Cu2BiBr (P-6m2)

Cu2BiBr was derived from Mn2AsCl (P-6m2; itself made from MnTe by substitution) by replacing As by Bi, then replacing Cl by Br, then replacing Mn by Cu.

How was it computed?
PBE: plane-wave DFT (GPAW), gave the structure
PET-OMat-S: machine-learned potential, relaxed for itself
LDA: plane-wave DFT (our DFT code), relaxed for itself

Computing times, on virtual CPUs of a shared Intel Xeon (Granite Rapids) server
Method | k-points | One run
PBE (GPAW) | 10×10×5 | not given
LDA (our DFT code) | 10×10×5 | 6.8 s on 1 CPU
r2SCAN (our DFT code) | 10×10×5 | 32 s on 1 CPU
HSEsol (our DFT code) | 6×6×3 | 90 s on 1 CPU
PET-OMat-S | n/a | under 1 s on 1 CPU
One run is the wall time to compute the 4-atom cell from scratch, at fixed geometry with those k-points, plus any analysis of its bands, orbitals and charges, which differs between methods.

The cell's proportions changed by 25% as it relaxed. A machine-learned potential finds that this structure, once disturbed, distorts and gains at least 138 meV per atom. The density of states is a broadened average over interpolated bands, and can be 20% or more from the value at the Fermi level itself. The formation energy's elemental references include the Br2 molecule. The Fermi velocity is from interpolated bands, which at times puts it 10 to 20% too low.

Where are the atoms?
{"space_group": "P-6m2 (No. 187)", "abc_angstrom": [3.684, 3.684, 7.25], "angles": [90, 90, 120], "sites": [["Br", "1d", 0.3333, 0.6667, 0.5], ["Cu", "2i", 0.6667, 0.3333, 0.2565], ["Bi", "1a", 0, 0, 0]]}

What is known of its stability?
At 0 K, PET-OMat-S finds it unstable, with imaginary vibration at the zone centre (down to 26i cm⁻¹). In PBE it is unstable against its elements.

What does the calculation predict?
Property | PBE | PET-OMat-S | LDA
Formation energy (eV/atom) | 0.080 | 0.089 | 0.048
Volume per atom (Å³) | 21.31 | 21.05 | 19.09
Density of states at E_F (states/eV per atom) | 0.31 | n/a | 0.28
Mean Fermi velocity (10⁵ m/s) | 5.7 | n/a | 6.1

It has no band gap in PBE, and the states at the Fermi level are mainly Cu d and Bi p.